Relaxed structures: TeO2

In TeO2, every O atom was replaced by S or Se. Each began in the structure of TeO2, and the atoms and the lattice relaxed within its symmetry.

TeS2 (P41212), relaxed in r2SCAN:
{"group": "P4_12_12", "cell": {"a": 6.121, "c": 8.92}, "sites": [["S", "8b", 0.1169, 0.2718, 0.2101], ["Te", "4a", 0.0419, 0.0419, 0]]}

TeSe2 (P41212), relaxed in r2SCAN:
{"group": "P4_12_12", "cell": {"a": 6.396, "c": 9.355}, "sites": [["Se", "8b", 0.1038, 0.2903, 0.2123], ["Te", "4a", 0.0419, 0.0419, 0]]}
